Computed properties of Au3BiS4 (C2/m)

This crystal was modelled from Ag3BiTe4 (C2/m) by replacing Ag by Au, then replacing Te by S.

How was it computed?
VASP relaxed the cell in r2SCAN, with PBE PAW potentials (S, Au, Bi_d), a 450 eV cutoff, Gaussian smearing of 0.1 eV. That geometry also served for the hybrid HSE06 (VASP). A copy was also relaxed with PBEsol (VASP) and the machine-learned potential PET-OMAD-S.

Computing times, on virtual CPUs of a shared Intel Xeon server
Method | k-points | One run
r2SCAN (VASP) | 6×6×9 | not given
r2SCAN (GPAW) | 6×6×9 | 4.7 min on 8 CPUs
PBEsol (VASP) | 6×6×9 | not given
MS-B86bl (VASP) | 6×6×9 | not given
HSE06 (VASP) | 6×6×8 | not given
PET-OMAD-S | n/a | under 1 s on 1 CPU
One run is the wall time to compute the 8-atom cell from scratch, at fixed geometry with those k-points, plus any analysis of its bands, orbitals and charges, which differs between methods. HSE06 (VASP) takes its exact exchange from every second k-point along each axis.

A machine-learned potential finds that this structure, once disturbed, distorts and gains at least 59 meV per atom. The formation energy's elemental references include the S8 molecule. HSE06 tends to make a metal's bands too wide and its moments too large, so a GGA is often nearer to measurement. The density of states is a broadened average over interpolated bands, and can be 20% or more from the value at the Fermi level itself.

What does the calculation predict?
Property | r2SCAN | HSE06 | PBEsol | PET-OMAD-S
Formation energy (eV/atom) | −0.090 | n/a | −0.076 | −0.067
Volume per atom (Å³) | 21.69 | n/a | 20.46 | 20.32
Density of states at E_F (states/eV per atom) | 0.16 | 0.09 | 0.23 | n/a

It has no band gap in r2SCAN, and the states at the Fermi level are mainly S p and Au d. It has none in HSE06 either.

What is known of its stability?
At 0 K, PET-OMAD-S finds it unstable, with imaginary vibration at the zone centre (down to 150i cm⁻¹).

Where are the atoms?
Monoclinic, C2/m (No. 12), with a = 10.071 Å, b = 8.029 Å, c = 4.295 Å, β = 92.0°
Au 2a (0, 0, 0), 4f (1/4, 1/4, 1/2)
S 4h (0, 0.268, 1/2), 4i (0.2246, 0, 0.195)
Bi 2b (0, 1/2, 0)